Al6P2As3Sb (P3m1)

Al6P2As3Sb was built from In6P2As3Sb (P3m1; itself made from InAs by substitution) by replacing In by Al.

Method
We optimised the atoms and lattice with plane-wave r2SCAN in VASP, keeping the symmetry. For comparison we relaxed it with PBEsol (VASP), the machine-learned potential PET-OMat-S and LDA (GPAW).

Computing times, on virtual CPUs of a shared Intel Xeon server
Method | k-points | One run
r2SCAN (VASP) | 11×11×2 | not given
r2SCAN (GPAW) | 11×11×2 | 2.9 min on 8 CPUs
PBEsol (VASP) | 11×11×2 | not given
LDA (GPAW) | 11×11×2 | 2.2 min on 4 CPUs
SCAN (GPAW) | 11×11×2 | 4.2 min on 8 CPUs
PET-OMat-S | n/a | under 1 s on 1 CPU
One run is the wall time to compute the 12-atom cell from scratch, at fixed geometry with those k-points, plus any analysis of its bands, orbitals and charges, which differs between methods.

The formation energy's elemental references include orthorhombic P. The density of states is a broadened average over interpolated bands, and can be 20% or more from the value at the Fermi level itself.

Properties
Property | r2SCAN | PBEsol | PET-OMat-S | LDA
Formation energy (eV/atom) | −0.252 | −0.238 | −0.209 | n/a
Volume per atom (Å³) | 18.36 | 18.21 | 18.71 | 17.84
Bulk modulus (GPa) | n/a | n/a | 76 | n/a
Density of states within 0.4 eV of E_F (states/eV per atom) | 0.26 | 0.31 | n/a | 0.31

It has no band gap in r2SCAN. The tight-binding model GFN1-xTB has no result, as it failed a test of convergence.

Stability
At 0 K, PET-OMat-S finds no imaginary vibration in a supercell of 48 atoms.

Structure
The crystal is trigonal (P3m1). Its primitive cell in extended XYZ format, in Å:
12
Lattice="-1.8402 3.1873 0 -1.8402 -3.1873 0 0 0 18.778" pbc="T T T"
P 0 0 18.748
P -1.84 -1.062 12.732
As -1.84 -1.062 2.966
As -1.84 1.062 6.063
As -1.84 1.062 15.757
Al -1.84 1.062 1.37
Al 0 0 4.406
Al -1.84 -1.062 7.434
Al -1.84 1.062 11.493
Al 0 0 14.315
Al -1.84 -1.062 17.334
Sb 0 0 9.438